Relaxed structures: KTaO3

In KTaO3, every K atom was replaced by Rb or Cs. Each began in the structure of KTaO3, and the atoms and the lattice relaxed within its symmetry.

KTaO3 (Pm-3m), relaxed in LDA (GPAW):
{"group": "Pm-3m", "cell": {"a": 3.947}, "sites": [["K", "1a", 0, 0, 0], ["O", "3c", 0, 0.5, 0.5], ["Ta", "1b", 0.5, 0.5, 0.5]]}

KTaO3 (Pm-3m), relaxed in vdW-DF3-opt1 (Quantum ESPRESSO):
{"group": "Pm-3m", "cell": {"a": 3.993}, "sites": [["K", "1a", 0, 0, 0], ["O", "3c", 0, 0.5, 0.5], ["Ta", "1b", 0.5, 0.5, 0.5]]}

KTaO3 (Pm-3m), relaxed in r2SCAN+SOC (our DFT code):
{"group": "Pm-3m", "cell": {"a": 3.989}, "sites": [["K", "1a", 0, 0, 0], ["O", "3c", 0, 0.5, 0.5], ["Ta", "1b", 0.5, 0.5, 0.5]]}

RbTaO3 (Pm-3m), relaxed in HSE06 (our DFT code):
{"group": "Pm-3m", "cell": {"a": 4.026}, "sites": [["O", "3c", 0, 0.5, 0.5], ["Rb", "1a", 0, 0, 0], ["Ta", "1b", 0.5, 0.5, 0.5]]}

RbTaO3 (Pm-3m), relaxed in PBEsol (VASP):
{"group": "Pm-3m", "cell": {"a": 4.028}, "sites": [["O", "3c", 0, 0.5, 0.5], ["Rb", "1a", 0, 0, 0], ["Ta", "1b", 0.5, 0.5, 0.5]]}

RbTaO3 (Pm-3m), relaxed in LDA (GPAW):
{"group": "Pm-3m", "cell": {"a": 3.987}, "sites": [["O", "3c", 0, 0.5, 0.5], ["Rb", "1a", 0, 0, 0], ["Ta", "1b", 0.5, 0.5, 0.5]]}

RbTaO3 (Pm-3m), relaxed in vdW-DF3-opt1 (Quantum ESPRESSO):
{"group": "Pm-3m", "cell": {"a": 4.033}, "sites": [["O", "3c", 0, 0.5, 0.5], ["Rb", "1a", 0, 0, 0], ["Ta", "1b", 0.5, 0.5, 0.5]]}

RbTaO3 (Pm-3m), relaxed in r2SCAN+SOC (our DFT code):
{"group": "Pm-3m", "cell": {"a": 4.031}, "sites": [["O", "3c", 0, 0.5, 0.5], ["Rb", "1a", 0, 0, 0], ["Ta", "1b", 0.5, 0.5, 0.5]]}

CsTaO3 (Pm-3m), unstable to distortion according to a learned potential, relaxed in HSE06 (our DFT code):
{"group": "Pm-3m", "cell": {"a": 4.098}, "sites": [["Cs", "1a", 0, 0, 0], ["O", "3c", 0, 0.5, 0.5], ["Ta", "1b", 0.5, 0.5, 0.5]]}

CsTaO3 (Pm-3m), unstable to distortion according to a learned potential, relaxed in PBEsol (VASP):
{"group": "Pm-3m", "cell": {"a": 4.097}, "sites": [["Cs", "1a", 0, 0, 0], ["O", "3c", 0, 0.5, 0.5], ["Ta", "1b", 0.5, 0.5, 0.5]]}

CsTaO3 (Pm-3m), unstable to distortion according to a learned potential, relaxed in LDA (GPAW):
{"group": "Pm-3m", "cell": {"a": 4.059}, "sites": [["Cs", "1a", 0, 0, 0], ["O", "3c", 0, 0.5, 0.5], ["Ta", "1b", 0.5, 0.5, 0.5]]}

CsTaO3 (Pm-3m), unstable to distortion according to a learned potential, relaxed in vdW-DF3-opt1 (Quantum ESPRESSO):
{"group": "Pm-3m", "cell": {"a": 4.103}, "sites": [["Cs", "1a", 0, 0, 0], ["O", "3c", 0, 0.5, 0.5], ["Ta", "1b", 0.5, 0.5, 0.5]]}

CsTaO3 (Pm-3m), unstable to distortion according to a learned potential, relaxed in r2SCAN+SOC (our DFT code):
{"group": "Pm-3m", "cell": {"a": 4.109}, "sites": [["Cs", "1a", 0, 0, 0], ["O", "3c", 0, 0.5, 0.5], ["Ta", "1b", 0.5, 0.5, 0.5]]}

RbTaO3 (Pm-3m), held on the lattice of KTaO3, relaxed in HSE06 (our DFT code):
{"group": "Pm-3m", "cell": {"a": 3.986}, "sites": [["O", "3c", 0, 0.5, 0.5], ["Rb", "1a", 0, 0, 0], ["Ta", "1b", 0.5, 0.5, 0.5]]}

RbTaO3 (Pm-3m), held on the lattice of KTaO3, relaxed in PBEsol (VASP):
{"group": "Pm-3m", "cell": {"a": 3.99}, "sites": [["O", "3c", 0, 0.5, 0.5], ["Rb", "1a", 0, 0, 0], ["Ta", "1b", 0.5, 0.5, 0.5]]}

RbTaO3 (Pm-3m), held on the lattice of KTaO3, relaxed in LDA (GPAW):
{"group": "Pm-3m", "cell": {"a": 3.947}, "sites": [["O", "3c", 0, 0.5, 0.5], ["Rb", "1a", 0, 0, 0], ["Ta", "1b", 0.5, 0.5, 0.5]]}

RbTaO3 (Pm-3m), held on the lattice of KTaO3, relaxed in vdW-DF3-opt1 (Quantum ESPRESSO):
{"group": "Pm-3m", "cell": {"a": 3.993}, "sites": [["O", "3c", 0, 0.5, 0.5], ["Rb", "1a", 0, 0, 0], ["Ta", "1b", 0.5, 0.5, 0.5]]}

RbTaO3 (Pm-3m), held on the lattice of KTaO3, relaxed in r2SCAN+SOC (our DFT code):
{"group": "Pm-3m", "cell": {"a": 3.989}, "sites": [["O", "3c", 0, 0.5, 0.5], ["Rb", "1a", 0, 0, 0], ["Ta", "1b", 0.5, 0.5, 0.5]]}
